Relaxed structures: YAl2Ge2

In YAl2Ge2, every Al atom was replaced by Cd or Pb. Each began in the structure of YAl2Ge2, and the atoms and the lattice relaxed within its symmetry.

YAl2Ge2 (P-3m1), relaxed in PBE (VASP):
{"group": "P-3m1", "cell": {"a": 4.285, "c": 6.612}, "sites": [["Al", "2d", "1/3", "2/3", 0.6465], ["Ge", "2d", "1/3", "2/3", 0.2582], ["Y", "1a", 0, 0, 0]]}

YAl2Ge2 (P-3m1), relaxed in revPBE (GPAW):
{"group": "P-3m1", "cell": {"a": 4.319, "c": 6.65}, "sites": [["Al", "2d", "1/3", "2/3", 0.6465], ["Ge", "2d", "1/3", "2/3", 0.2579], ["Y", "1a", 0, 0, 0]]}

YAl2Ge2 (P-3m1), relaxed in LDA (CP2K):
{"group": "P-3m1", "cell": {"a": 4.184, "c": 6.48}, "sites": [["Al", "2d", "1/3", "2/3", 0.6461], ["Ge", "2d", "1/3", "2/3", 0.2569], ["Y", "1a", 0, 0, 0]]}

YCd2Ge2 (P-3m1), relaxed in LDA (CP2K):
{"group": "P-3m1", "cell": {"a": 4.314, "c": 6.761}, "sites": [["Cd", "2d", "1/3", "2/3", 0.6388], ["Ge", "2d", "1/3", "2/3", 0.2236], ["Y", "1a", 0, 0, 0]]}

YPb2Ge2 (P-3m1), relaxed in revPBE (GPAW):
{"group": "P-3m1", "cell": {"a": 4.312, "c": 9.261}, "sites": [["Ge", "2d", "1/3", "2/3", 0.1731], ["Pb", "2d", "1/3", "2/3", 0.6678], ["Y", "1a", 0, 0, 0]]}

YPb2Ge2 (P-3m1), relaxed in LDA (CP2K):
{"group": "P-3m1", "cell": {"a": 4.15, "c": 8.735}, "sites": [["Ge", "2d", "1/3", "2/3", 0.1804], ["Pb", "2d", "1/3", "2/3", 0.6585], ["Y", "1a", 0, 0, 0]]}

YCd2Ge2 (P-3m1), held on the lattice of YAl2Ge2, relaxed in PBE (VASP):
{"group": "P-3m1", "cell": {"a": 4.285, "c": 6.613}, "sites": [["Cd", "2d", "1/3", "2/3", 0.6407], ["Ge", "2d", "1/3", "2/3", 0.22], ["Y", "1a", 0, 0, 0]]}

YCd2Ge2 (P-3m1), held on the lattice of YAl2Ge2, relaxed in LDA (CP2K):
{"group": "P-3m1", "cell": {"a": 4.184, "c": 6.481}, "sites": [["Cd", "2d", "1/3", "2/3", 0.6398], ["Ge", "2d", "1/3", "2/3", 0.221], ["Y", "1a", 0, 0, 0]]}
